Relaxed structures: SbSI

One point defect at a time was put into SbSI: Sb-on-I antisite; Sb interstitial; He interstitial. The perfect cell has 36 atoms. Its lattice was held, and the atoms relaxed.

SbSI (C2/m), relaxed in r2SCAN+D3(BJ):
{"group": "C2/m", "cell": {"a": 12.694, "b": 4.074, "c": 8.913, "beta": 127.29}, "sites": [["I", "4i", 0.0787, 0.5, 0.8522], ["S", "4i", 0.1783, 0, 0.5762], ["Sb", "4i", 0.1479, 0, 0.2751]]}

SbSI (C2/m), relaxed in rVV10:
{"group": "C2/m", "cell": {"a": 12.554, "b": 4.129, "c": 8.904, "beta": 125.9}, "sites": [["I", "4i", 0.0822, 0.5, 0.8563], ["S", "4i", 0.1724, 0, 0.5744], ["Sb", "4i", 0.1526, 0, 0.275]]}

A neutral Sb-on-I antisite in SbSI (C2/m), 36-atom cell, relaxed in r2SCAN+D3(BJ):
36
Lattice="-7.1544 -6.1112 -0.0265 7.1544 -6.1112 0.0265 1.6349 0 12.5887" pbc="T T T"
Sb 1.947 -8.122 0.165
Sb 1.947 -4.1 0.165
Sb -5.08 -6.111 0.269
S -3.742 -7.959 1.41
S 3.246 -6.111 1.43
S -3.742 -4.263 1.41
I -0.444 -6.111 1.563
I -0.843 -10.162 1.866
I -0.843 -2.06 1.866
I -5.535 -6.111 4.345
I 1.643 -8.16 4.352
I 1.643 -4.062 4.352
S -2.368 -8.144 4.921
S 4.797 -6.111 4.904
S -2.368 -4.079 4.921
Sb -1.163 -10.2 6.17
Sb -1.147 -6.111 6.217
Sb -1.163 -2.023 6.17
Sb 2.817 -10.192 6.439
Sb 2.793 -6.111 6.35
Sb 2.817 -2.03 6.439
S 4.018 -8.137 7.681
S -3.13 -6.111 7.684
S 4.018 -4.086 7.681
I 0.048 -8.133 8.239
I 7.18 -6.111 8.246
I 0.048 -4.09 8.239
I 2.419 -10.134 10.691
I 2.419 -2.088 10.691
S -1.712 -6.111 11.075
S 5.486 -8.093 11.164
S 5.486 -4.129 11.164
Sb 2.08 -6.111 11.366
Sb -0.492 -8.222 12.205
Sb -0.492 -4.001 12.205
Sb 6.837 -6.111 12.541

A neutral Sb-on-I antisite in SbSI (C2/m), 36-atom cell, relaxed in rVV10:
36
Lattice="-7.2891 -6.1935 -0.0576 7.2891 -6.1935 0.0576 1.7211 0 12.4357" pbc="T T T"
Sb 1.988 -8.225 0.21
Sb 1.988 -4.162 0.21
Sb -5.17 -6.193 0.321
S -3.794 -8.09 1.43
S -3.794 -4.297 1.43
S 3.326 -6.193 1.488
I -0.479 -6.193 1.59
I -0.818 -10.292 1.868
I -0.818 -2.095 1.868
I -5.652 -6.193 4.243
I 1.653 -8.276 4.287
I 1.653 -4.111 4.287
S -2.409 -8.254 4.79
S 4.893 -6.193 4.79
S -2.409 -4.133 4.79
Sb -1.166 -10.338 6.026
Sb -1.166 -2.049 6.026
Sb -1.15 -6.193 6.087
Sb 2.876 -6.193 6.316
Sb 2.903 -10.329 6.43
Sb 2.903 -2.058 6.43
S -3.137 -6.193 7.637
S 4.142 -8.243 7.658
S 4.142 -4.144 7.658
I 0.134 -8.238 8.154
I 7.384 -6.193 8.186
I 0.134 -4.149 8.154
I 2.496 -10.289 10.54
I 2.496 -2.098 10.54
S -1.721 -6.193 10.887
S 5.625 -8.193 10.985
S 5.625 -4.194 10.985
Sb 2.191 -6.193 11.179
Sb -0.449 -8.328 12.001
Sb -0.449 -4.059 12.001
Sb 7.007 -6.193 12.36

A neutral Sb interstitial in SbSI (C2/m), 36-atom cell, relaxed in r2SCAN+D3(BJ):
37
Lattice="-7.1544 -6.1112 -0.0265 7.1544 -6.1112 0.0265 1.6349 0 12.5887" pbc="T T T"
Sb 1.997 -4.072 0.008
Sb -5.278 -5.83 0.349
S 3.216 -6.114 1.216
S -3.929 -3.807 1.225
S -3.448 -8.783 1.577
I -0.575 -6.048 1.765
I -0.804 -2.033 1.812
I -0.384 -10.295 1.851
Sb -3.684 -6.534 2.631
I 1.585 -4.033 4.449
I 1.604 -8.134 4.459
I -5.869 -6.118 4.624
S 4.733 -6.078 4.941
S -2.443 -8.166 5.014
S -2.502 -4.098 4.98
Sb -1.218 -2.047 6.147
Sb -1.162 -10.233 6.191
Sb -1.169 -6.117 6.2
Sb 2.733 -6.112 6.412
Sb 2.825 -10.152 6.702
Sb 2.852 -2.114 6.71
S 4.011 -8.101 7.736
S -3.079 -6.119 7.782
S 4.042 -4.104 7.781
I -0.003 -8.098 8.229
I -0.048 -4.061 8.231
I 7.087 -6.129 8.288
I 2.457 -10.046 10.404
I 2.49 -5.961 10.503
I 2.416 -2.006 10.603
S 5.636 -8.086 11.044
S 5.628 -4.025 11.097
S -1.602 -6.223 11.361
Sb -0.341 -4.045 12.248
Sb -0.263 -8.227 12.269
Sb 6.867 -6.158 12.327
Sb 3.576 -8.027 12.484

A neutral Sb interstitial in SbSI (C2/m), 36-atom cell, relaxed in rVV10:
37
Lattice="-7.2891 -6.1935 -0.0576 7.2891 -6.1935 0.0576 1.7211 0 12.4357" pbc="T T T"
Sb 2.05 -4.128 0.114
Sb -5.371 -5.916 0.291
S -3.978 -3.864 1.234
S 3.293 -6.206 1.299
S -3.481 -8.926 1.594
I -0.4 -10.436 1.848
I -0.567 -6.144 1.773
I -0.772 -2.073 1.815
Sb -3.71 -6.582 2.603
I 1.619 -8.26 4.367
I 1.616 -4.07 4.374
I -5.948 -6.231 4.552
S 4.826 -6.158 4.805
S -2.552 -4.151 4.841
S -2.484 -8.271 4.924
Sb -1.233 -2.076 5.965
Sb -1.166 -10.363 6.052
Sb -1.162 -6.184 6.06
Sb 2.82 -6.198 6.366
Sb 2.909 -10.283 6.707
Sb 2.943 -2.135 6.756
S 4.147 -8.194 7.695
S -3.063 -6.176 7.741
S 4.174 -4.195 7.758
I 0.05 -8.198 8.133
I 0.031 -4.101 8.138
I 7.295 -6.216 8.229
I 2.482 -10.184 10.254
I 2.517 -6.051 10.386
I 2.504 -2.024 10.468
S 5.76 -8.189 10.872
S 5.754 -4.109 10.932
S -1.587 -6.302 11.118
Sb -0.22 -8.351 12.05
Sb -0.302 -4.09 12.013
Sb 7.045 -6.231 12.152
Sb 3.704 -8.119 12.416

A neutral He interstitial in SbSI (C2/m), 36-atom cell, relaxed in r2SCAN+D3(BJ):
{"group": "C2/m", "cell": {"a": 14.309, "b": 12.222, "c": 12.694, "beta": 97.61}, "sites": [["He", "2b", 0, 0.5, 0], ["I", "4i", 0.1723, 0, 0.5941], ["I", "4i", 0.1907, 0.5, 0.1059], ["I", "8j", 0.1749, 0.3336, 0.5957], ["I", "8j", 0.1771, 0.1671, 0.0993], ["S", "4i", 0.0364, 0, 0.8575], ["S", "4i", 0.0397, 0.5, 0.3617], ["S", "8j", 0.036, 0.3327, 0.857], ["S", "8j", 0.0405, 0.1663, 0.3621], ["Sb", "4i", 0.1106, 0.5, 0.7586], ["Sb", "4i", 0.1148, 0, 0.262], ["Sb", "8j", 0.1105, 0.1658, 0.7576], ["Sb", "8j", 0.1144, 0.3325, 0.2635]]}

A neutral He interstitial in SbSI (C2/m), 36-atom cell, relaxed in rVV10:
{"group": "C2/m", "cell": {"a": 14.579, "b": 12.387, "c": 12.554, "beta": 98.33}, "sites": [["He", "2b", 0, 0.5, 0], ["I", "4i", 0.1751, 0, 0.5924], ["I", "4i", 0.1913, 0.5, 0.1031], ["I", "8j", 0.1778, 0.3335, 0.5945], ["I", "8j", 0.1784, 0.1671, 0.0974], ["S", "4i", 0.0363, 0, 0.8628], ["S", "4i", 0.0377, 0.5, 0.3659], ["S", "8j", 0.0367, 0.3321, 0.8621], ["S", "8j", 0.0389, 0.1664, 0.3667], ["Sb", "4i", 0.1119, 0.5, 0.7634], ["Sb", "4i", 0.1139, 0, 0.2663], ["Sb", "8j", 0.1116, 0.1656, 0.7624], ["Sb", "8j", 0.1133, 0.3325, 0.2672]]}
